Relaxed structures: Li2CoSnS4

In Li2CoSnS4, one Li atom in 8 (site 2 of 2) was replaced by Na, Ni or Zn. All runs used one cell of 32 atoms, in which the atoms and the lattice relaxed.

Li2CoSnS4 (Pc), spin-polarized, relaxed in r2SCAN:
{"group": "Pc", "cell": {"a": 6.369, "b": 6.708, "c": 10.181, "beta": 128.72}, "sites": [["Co", "2a", 0.5067, 0.1723, 0.9989], ["Li", "2a", 0.0004, 0.1625, 0.4947], ["Li", "2a", 0.253, 0.3362, 0.2476], ["S", "2a", 0.145, 0.3169, 0.7554], ["S", "2a", 0.3888, 0.1505, 0.4987], ["S", "2a", 0.6251, 0.3307, 0.2354], ["S", "2a", 0.8639, 0.1752, 0.9944], ["Sn", "2a", 0.7552, 0.3282, 0.7449]]}

Li2CoSnS4 (Pc), spin-polarized, relaxed in r2SCAN+rVV10:
{"group": "Pc", "cell": {"a": 6.337, "b": 6.676, "c": 10.121, "beta": 128.75}, "sites": [["Co", "2a", 0.5067, 0.1717, 0.9989], ["Li", "2a", 0.0005, 0.1627, 0.4946], ["Li", "2a", 0.2531, 0.3361, 0.2476], ["S", "2a", 0.1457, 0.3177, 0.7547], ["S", "2a", 0.3864, 0.1513, 0.4974], ["S", "2a", 0.6247, 0.3292, 0.2363], ["S", "2a", 0.8657, 0.1742, 0.9956], ["Sn", "2a", 0.7553, 0.3288, 0.7449]]}

Li2CoSnS4 (Pc), spin-polarized, relaxed in HSE12s:
{"group": "Pc", "cell": {"a": 6.386, "b": 6.752, "c": 10.215, "beta": 128.67}, "sites": [["Co", "2a", 0.506, 0.1722, 0.9985], ["Li", "2a", 0.0008, 0.166, 0.4947], ["Li", "2a", 0.2522, 0.3378, 0.247], ["S", "2a", 0.1354, 0.3202, 0.7509], ["S", "2a", 0.3893, 0.1584, 0.5004], ["S", "2a", 0.629, 0.3362, 0.2404], ["S", "2a", 0.8708, 0.173, 0.9928], ["Sn", "2a", 0.7547, 0.3285, 0.7454]]}

Na substituting for Li (site 2 of 2) in Li2CoSnS4 (Pc), 1 in 8, spin-polarized, relaxed in r2SCAN:
32
Lattice="6.3932 6.7237 -0.0042 -6.3998 6.73 0.0012 -6.4016 0.0014 8.0696" pbc="T T T"
Li -0.092 5.636 0.019
S -2.557 5.684 0.047
Co -3.252 7.866 0.019
Li 0.039 12.362 0.013
S 0.839 1.213 0.061
S 0.847 7.896 0.051
S -2.519 2.067 1.955
Li -3.279 4.415 2.035
S -2.45 8.694 1.991
Na -3.161 11.285 2.027
Sn -0.102 2.192 2.054
S 0.55 4.513 2.122
Sn -0.048 8.877 2.064
S -5.759 4.48 2.16
S -2.403 5.498 4.041
Co -0.097 5.555 4.044
S 0.701 7.714 4.047
S -5.695 7.753 4.015
Li -3.25 1.167 4.123
Co -6.418 5.57 4.076
Li -3.237 7.783 4.092
S -8.697 5.699 4.269
S -5.672 4.603 6.014
S -5.699 11.32 5.979
Li -6.43 2.261 6.072
Sn -3.256 4.522 6.061
Li -6.433 8.973 6.068
S -2.505 8.985 6.143
Sn -3.284 11.268 6.115
S -8.898 8.963 6.215
S -2.393 5.821 7.886
Co -3.25 7.924 8.021

Na substituting for Li (site 2 of 2) in Li2CoSnS4 (Pc), 1 in 8, spin-polarized, relaxed in PBEsol:
32
Lattice="6.321 6.6677 -0.0016 -6.3309 6.6771 0.0053 -6.332 0.007 7.9862" pbc="T T T"
S 0.872 1.206 0.04
Li -0.103 5.603 0.019
Co -3.222 7.795 0.018
S 0.883 7.819 0.037
Li 0.062 12.272 0.023
S -2.551 5.679 0.073
S -2.536 2.035 1.9
S -2.467 8.594 1.948
Sn -0.107 2.173 2.037
Li -3.252 4.373 2.011
Sn -0.053 8.795 2.049
Na -3.107 11.204 2.018
S 0.535 4.512 2.127
S -5.704 4.475 2.177
S -2.342 5.448 3.98
Co -6.347 5.53 4.036
Co -0.106 5.51 3.994
S -5.632 7.64 3.998
S 0.679 7.599 4.035
Li -3.225 1.175 4.084
Li -3.196 7.699 4.063
S -8.552 5.701 4.232
S -5.648 4.588 5.931
S -5.69 11.242 5.888
Li -6.354 2.247 6.001
Sn -3.22 4.489 6.012
Li -6.354 8.892 6.004
S -2.478 8.894 6.103
Sn -3.265 11.187 6.053
S -8.798 8.859 6.193
S -2.352 5.842 7.816
Co -3.214 7.868 7.926

Na substituting for Li (site 2 of 2) in Li2CoSnS4 (Pc), 1 in 8, spin-polarized, relaxed in r2SCAN+rVV10:
32
Lattice="6.3594 6.6895 -0.0034 -6.3672 6.6969 0.0015 -6.3681 0.0026 8.0217" pbc="T T T"
Li -0.095 5.605 0.018
Co -3.237 7.822 0.019
S 0.837 7.849 0.041
Li 0.043 12.296 0.018
S 0.83 1.201 0.051
S -2.54 5.648 0.058
S -2.516 2.062 1.949
Sn -0.101 2.187 2.042
Li -3.268 4.391 2.022
S -2.449 8.653 1.986
Na -3.137 11.232 2.016
S -5.725 4.467 2.142
S 0.557 4.502 2.103
Sn -0.05 8.834 2.052
S -2.397 5.474 4.006
Co -0.099 5.531 4.021
S -5.657 7.721 4.001
S 0.702 7.68 4.035
Li -3.236 1.171 4.098
Co -6.385 5.548 4.053
Li -3.221 7.745 4.072
S -8.656 5.685 4.241
S -5.681 11.257 5.95
Li -6.396 2.25 6.034
Sn -3.24 4.496 6.025
S -5.652 4.576 5.986
Li -6.399 8.926 6.032
S -2.484 8.932 6.098
Sn -3.27 11.208 6.079
S -8.844 8.909 6.173
S -2.368 5.792 7.844
Co -3.234 7.883 7.972

Na substituting for Li (site 2 of 2) in Li2CoSnS4 (Pc), 1 in 8, spin-polarized, relaxed in HSE12s:
32
Lattice="6.417 6.767 -0.0015 -6.4205 6.7704 0.0002 -6.4215 0.001 8.0977" pbc="T T T"
S -2.553 5.669 0.034
Li -0.094 5.65 0.023
Co -3.261 7.916 0.019
Li 0.034 12.417 0.015
S 0.789 1.205 0.075
S 0.8 7.934 0.064
S -2.496 2.098 2.001
Li -3.28 4.434 2.048
S -2.421 8.765 2.032
Na -3.18 11.34 2.038
Sn -0.098 2.208 2.059
S -5.764 4.467 2.127
S 0.551 4.505 2.094
Sn -0.039 8.935 2.069
S 0.717 7.815 4.047
S -5.705 7.855 4.016
Li -3.259 1.183 4.135
Co -6.433 5.605 4.092
S -2.462 5.551 4.069
Co -0.095 5.594 4.068
Li -3.25 7.859 4.106
S -8.776 5.732 4.288
S -5.676 11.37 6.039
Li -6.448 2.288 6.098
S -5.659 4.611 6.073
Sn -3.263 4.552 6.077
Li -6.453 9.046 6.094
S -2.5 9.075 6.131
Sn -3.279 11.335 6.138
S -8.919 9.056 6.191
S -2.392 5.802 7.906
Co -3.257 7.971 8.057

Na substituting for Li (site 2 of 2) in Li2CoSnS4 (Pc), 1 in 8, spin-polarized, relaxed in HSE06:
32
Lattice="6.4138 6.7547 -0.0035 -6.4187 6.7594 0.0013 -6.421 0.0011 8.0971" pbc="T T T"
Li -0.094 5.649 0.02
S -2.557 5.68 0.04
Co -3.261 7.905 0.02
Li 0.036 12.405 0.012
S 0.809 1.209 0.07
S 0.819 7.925 0.059
S -2.507 2.086 1.987
Li -3.281 4.428 2.046
S -2.432 8.742 2.019
Na -3.18 11.326 2.035
Sn -0.101 2.201 2.06
S -5.766 4.472 2.142
S 0.545 4.508 2.106
Sn -0.041 8.916 2.069
S -5.708 7.821 4.021
Li -3.259 1.176 4.137
S -2.442 5.535 4.063
Co -6.433 5.592 4.091
Co -0.096 5.58 4.064
Li -3.249 7.834 4.104
S 0.711 7.781 4.051
S -8.754 5.722 4.287
S -5.688 11.359 6.024
Li -6.448 2.28 6.097
Sn -3.264 4.546 6.077
S -5.669 4.611 6.059
Li -6.453 9.026 6.092
S -2.506 9.048 6.143
Sn -3.284 11.319 6.138
S -8.922 9.03 6.208
S -2.396 5.814 7.907
Co -3.259 7.96 8.053

Ni substituting for Li (site 2 of 2) in Li2CoSnS4 (Pc), 1 in 8, spin-polarized, relaxed in r2SCAN:
32
Lattice="6.3183 6.7039 -0.0067 -6.3215 6.707 -0.0112 -6.3188 -0.009 7.882" pbc="T T T"
S 0.817 1.148 0.039
Li 0.007 5.602 0.044
S -2.432 5.721 -0.006
Co 3.105 7.84 0.04
Co -3.203 7.885 0.017
S 0.801 7.877 0.034
Li -0.093 12.323 0.033
S 3.757 5.64 0.105
S -2.453 2.173 1.943
S -2.527 8.925 1.932
Ni -3.141 11.148 1.94
Sn -0.038 2.203 2.013
Li -3.192 4.483 1.969
Sn -0.086 8.921 2.002
S -5.626 4.497 2.054
S 0.876 4.47 2.082
Co -6.416 5.547 3.913
Co 0.018 5.545 3.926
S 0.687 7.729 3.948
S -2.412 12.168 3.869
Li -3.189 1.073 3.962
S -2.289 5.547 3.961
S -5.641 7.695 3.959
Li -3.205 7.792 3.982
S -5.649 4.572 5.838
Li -6.354 2.25 5.943
Sn -3.229 4.489 5.923
Li -6.367 8.954 5.922
Sn -3.222 11.181 5.944
S -5.638 11.272 5.864
S -8.793 8.91 6.008
S -2.468 8.886 6.037

Ni substituting for Li (site 2 of 2) in Li2CoSnS4 (Pc), 1 in 8, spin-polarized, relaxed in PBEsol:
32
Lattice="6.2737 6.6109 -0.0066 -6.2809 6.6178 -0.0083 -6.278 -0.0053 7.7645" pbc="T T T"
S 0.863 1.127 0.021
Li -0.003 5.537 0.05
S -2.413 5.716 0.032
Co 3.082 7.689 0.039
Co -3.192 7.802 0.024
S 0.852 7.758 -0.006
Li -0.103 12.157 0.048
S 3.715 5.569 0.192
S -2.551 8.884 1.845
S -2.483 2.117 1.88
Ni -3.203 11.004 1.946
Sn -0.055 2.175 1.991
Li -3.144 4.427 1.95
S -5.543 4.476 2.048
Sn -0.082 8.811 1.954
S 0.867 4.457 2.086
Co -6.378 5.462 3.849
S -2.334 11.956 3.765
Li -3.168 1.006 3.89
S -2.22 5.5 3.897
Co 0.012 5.473 3.852
S -5.613 7.544 3.931
S 0.676 7.582 3.904
Li -3.193 7.708 3.897
S -5.652 4.524 5.725
S -5.632 11.143 5.747
Li -6.316 2.214 5.845
Sn -3.217 4.442 5.849
Li -6.335 8.843 5.828
S -8.744 8.753 5.934
Sn -3.202 11.028 5.873
S -2.449 8.711 5.983

Ni substituting for Li (site 2 of 2) in Li2CoSnS4 (Pc), 1 in 8, spin-polarized, relaxed in r2SCAN+rVV10:
32
Lattice="6.2884 6.671 -0.0075 -6.2908 6.6733 -0.0128 -6.288 -0.0108 7.8353" pbc="T T T"
S 0.809 1.135 0.031
Li 0.006 5.57 0.046
S -2.413 5.689 0.005
Co -3.189 7.842 0.018
S 0.794 7.829 0.023
Co 3.09 7.799 0.036
Li -0.094 12.261 0.029
S 3.749 5.612 0.104
S -2.453 2.165 1.937
S -2.522 8.879 1.929
Ni -3.121 11.092 1.923
Sn -0.041 2.196 2.001
S -5.595 4.483 2.034
Li -3.179 4.46 1.954
Sn -0.084 8.877 1.988
S 0.877 4.457 2.061
S -2.404 12.119 3.841
Li -3.173 1.07 3.943
Co -6.388 5.523 3.888
S -2.28 5.524 3.923
Co 0.02 5.521 3.9
S -5.606 7.661 3.943
S 0.695 7.694 3.934
Li -3.191 7.75 3.961
S -5.63 4.544 5.806
S -5.619 11.209 5.831
Li -6.321 2.237 5.908
Sn -3.213 4.463 5.882
Li -6.335 8.908 5.885
Sn -3.206 11.121 5.909
S -2.445 8.833 5.993
S -8.742 8.855 5.967

Ni substituting for Li (site 2 of 2) in Li2CoSnS4 (Pc), 1 in 8, spin-polarized, relaxed in HSE12s:
32
Lattice="6.3486 6.7428 0.0021 -6.3695 6.7627 -0.0048 -6.3565 0.0084 7.9322" pbc="T T T"
Li -0.022 5.628 0.049
Co -3.24 7.927 0.008
Co 3.116 7.904 0.041
Li -0.089 12.385 0.047
S 0.768 1.155 0.053
S 3.823 5.652 0.059
S 0.754 7.922 0.055
S -2.436 2.202 1.984
Sn -0.039 2.229 2.022
S -5.662 4.492 2.048
Li -3.22 4.498 1.999
S -2.49 8.949 1.979
Sn -0.086 8.973 2.023
Ni -3.189 11.216 1.979
S 0.798 4.481 2.062
Li -3.213 1.112 3.99
Co -6.439 5.599 3.962
S -2.392 5.597 4.023
Co -0.025 5.589 3.973
S -5.668 7.822 3.969
S 0.696 7.828 3.97
Li -3.232 7.879 4.017
S -2.463 12.305 3.957
S -5.645 4.597 5.932
S -5.649 11.348 5.948
Li -6.396 2.291 5.976
Sn -3.249 4.535 5.988
S -8.844 9.036 6.014
Li -6.407 9.044 5.97
S -2.485 9.016 6.038
Sn -3.253 11.281 5.976
S -8.82 5.708 7.915

Ni substituting for Li (site 2 of 2) in Li2CoSnS4 (Pc), 1 in 8, spin-polarized, relaxed in HSE06:
32
Lattice="6.3401 6.7326 0.0009 -6.3585 6.7501 -0.0068 -6.3463 0.0053 7.9187" pbc="T T T"
S 0.784 1.154 0.048
Li -0.015 5.625 0.049
Co -3.234 7.921 0.009
Co 3.111 7.892 0.042
Li -0.094 12.372 0.046
S 3.801 5.657 0.075
S 0.769 7.913 0.05
S -2.44 2.195 1.969
Sn -0.036 2.222 2.022
Li -3.213 4.496 1.991
S -2.507 8.94 1.966
Sn -0.089 8.959 2.021
Ni -3.174 11.199 1.967
S -5.655 4.497 2.054
S 0.826 4.481 2.071
Co -6.436 5.586 3.948
S -2.449 12.276 3.928
Li -3.207 1.103 3.98
S -2.359 5.582 4.006
Co -0.012 5.574 3.959
S -5.664 7.784 3.969
S 0.692 7.795 3.968
Li -3.228 7.852 4.006
S -5.651 4.596 5.904
S -5.65 11.333 5.923
Li -6.386 2.282 5.967
Sn -3.244 4.525 5.973
S -8.832 9.004 6.016
Li -6.397 9.024 5.958
S -2.483 8.979 6.04
Sn -3.245 11.258 5.966
S -8.805 5.719 7.906

Zn substituting for Li (site 2 of 2) in Li2CoSnS4 (Pc), 1 in 8, spin-polarized, relaxed in r2SCAN (doubtful):
32
Lattice="6.3478 6.7329 -0.0021 -6.3675 6.7515 0.0019 -6.3618 0.0093 7.8664" pbc="T T T"
S 0.829 1.175 0.027
Li -0.019 5.667 0.031
S 0.811 7.932 0.043
Li -0.071 12.415 0.037
S 3.817 5.687 0.085
Co 3.11 7.896 0.077
S -2.523 8.963 1.891
S -2.475 2.196 1.959
Sn -0.054 2.2 1.996
Li -3.201 4.518 2
Sn -0.067 9.006 2.004
Zn -3.264 11.185 1.969
S 0.75 4.519 2.08
S -5.647 4.562 2.056
Co -6.425 5.597 3.924
S 0.679 7.794 3.943
S -2.406 12.258 3.913
Li -3.228 1.107 3.99
S -2.282 5.612 3.957
Co -0.003 5.624 3.98
S -5.682 7.762 3.961
Li -3.236 7.829 3.964
S -5.695 4.621 5.845
Li -6.405 2.293 5.923
Sn -3.259 4.497 5.882
Li -6.443 9.018 5.92
S -5.677 11.325 5.876
S -2.5 8.92 6.023
S -8.862 8.956 6.039
Sn -3.273 11.204 5.962
S -8.803 5.711 7.863
Co -9.604 7.835 7.852

Zn substituting for Li (site 2 of 2) in Li2CoSnS4 (Pc), 1 in 8, spin-polarized, relaxed in PBEsol:
32
Lattice="6.2813 6.6687 -0.0011 -6.288 6.675 0.0134 -6.2953 0.0104 7.7968" pbc="T T T"
S 0.871 1.162 0.016
Li -0.028 5.622 0.027
S -2.434 5.724 0.016
S 0.867 7.837 0.031
Li -0.051 12.289 0.037
S 3.787 5.661 0.104
Co 3.093 7.796 0.067
S -2.498 2.169 1.903
S -2.525 8.854 1.876
Sn -0.067 2.182 1.993
Li -3.166 4.486 1.975
Sn -0.046 8.921 1.984
Zn -3.208 11.083 1.982
S 0.74 4.525 2.086
S -5.585 4.558 2.07
Li -3.192 1.06 3.924
Co -6.334 5.534 3.903
S -2.232 5.535 3.947
Co -0.008 5.568 3.912
S 0.666 7.669 3.934
S -2.3 12.134 3.876
S -5.615 7.628 3.959
Li -3.197 7.736 3.952
S -5.664 4.562 5.782
S -5.661 11.225 5.791
Li -6.342 2.252 5.87
Sn -3.232 4.44 5.87
Li -6.341 8.917 5.872
Sn -3.237 11.094 5.919
S -8.751 8.814 5.992
S -2.47 8.785 6.015
Co -9.497 7.812 7.806

Zn substituting for Li (site 2 of 2) in Li2CoSnS4 (Pc), 1 in 8, spin-polarized, relaxed in r2SCAN+rVV10:
32
Lattice="6.318 6.6975 -0.0019 -6.3401 6.7184 0.0064 -6.3359 0.0131 7.8187" pbc="T T T"
S 0.824 1.166 0.02
Li -0.018 5.639 0.031
S -2.421 5.657 0.013
S 0.804 7.887 0.038
Li -0.074 12.355 0.037
S 3.81 5.659 0.083
Co 3.095 7.853 0.078
S -2.522 8.914 1.887
S -2.48 2.189 1.958
Sn -0.063 2.192 1.983
S -5.619 4.548 2.04
Li -3.196 4.492 1.987
Sn -0.073 8.962 1.995
Zn -3.245 11.129 1.96
S 0.748 4.506 2.06
Co -6.399 5.577 3.903
S -2.284 5.593 3.922
Co -0.01 5.606 3.945
Li -3.23 7.795 3.938
S 0.686 7.763 3.936
S -2.399 12.211 3.89
Li -3.209 1.105 3.976
S -5.654 7.734 3.952
Sn -3.245 4.467 5.846
S -5.675 4.597 5.817
S -5.664 11.272 5.843
Li -6.383 2.286 5.894
Li -6.418 8.979 5.889
Sn -3.261 11.146 5.93
S -8.815 8.903 6.013
S -2.487 8.866 5.979
Co -9.564 7.779 7.812

Zn substituting for Li (site 2 of 2) in Li2CoSnS4 (Pc), 1 in 8, spin-polarized, relaxed in HSE12s:
32
Lattice="6.3916 6.7821 0.0142 -6.383 6.774 0.0164 -6.3903 0.0139 7.9841" pbc="T T T"
S 0.78 1.171 0.053
S 0.788 7.959 0.107
Co 3.159 7.951 0.145
Li -0.031 12.434 0.085
S 3.924 5.734 0.206
Sn -0.036 2.194 2.04
S -2.426 2.254 2.038
Li -3.215 4.539 2.023
S -2.466 9.017 1.988
Zn -3.219 11.268 2.032
S -5.664 4.512 2.087
S 0.783 4.479 2.063
Sn -0.029 9.035 2.065
S -2.326 5.692 3.899
Li -3.224 1.145 4.048
Co -6.465 5.599 4.014
Co -0.026 5.653 3.986
S -5.669 7.83 4.01
S 0.721 7.885 4.014
S -2.462 12.334 4.028
Li -3.217 7.891 4.056
Li -6.453 2.32 6.017
S -5.75 4.607 5.971
Sn -3.239 4.57 5.978
Li -6.444 9.055 6.035
S -5.666 11.392 5.989
S -8.854 8.967 6.081
S -2.52 9.023 6.125
Sn -3.273 11.292 6.074
S -8.875 5.7 7.981
Li -6.432 5.675 7.989
Co -9.629 7.928 7.982

Zn substituting for Li (site 2 of 2) in Li2CoSnS4 (Pc), 1 in 8, spin-polarized, relaxed in HSE06:
32
Lattice="6.3597 6.7602 0.0051 -6.3956 6.7941 0.0199 -6.3885 0.0316 7.8853" pbc="T T T"
S 0.802 1.184 0.039
Li -0.026 5.687 0.029
S 3.84 5.692 0.071
Co 3.103 7.946 0.066
S 0.767 7.975 0.078
Li -0.06 12.489 0.064
S -2.525 9.006 1.912
S -2.487 2.219 1.99
Sn -0.079 2.193 1.978
Li -3.222 4.535 2
Sn -0.106 9.051 2.032
Zn -3.254 11.221 2.001
S 0.754 4.5 2.073
S -5.667 4.555 2.06
Co -6.437 5.649 3.949
Li -3.232 1.166 4.035
S -2.378 5.67 4.002
Co -0.04 5.653 3.97
S -5.72 7.863 3.982
Li -3.279 7.917 3.964
S 0.677 7.863 3.97
S -2.452 12.356 3.954
Sn -3.263 4.514 5.925
S -5.673 4.653 5.894
S -5.69 11.408 5.923
Li -6.431 2.329 5.971
S -2.53 9.014 6.003
Li -6.498 9.107 5.961
Sn -3.288 11.292 5.996
S -8.898 9.071 6.072
S -8.817 5.699 7.886
Co -9.641 7.841 7.889
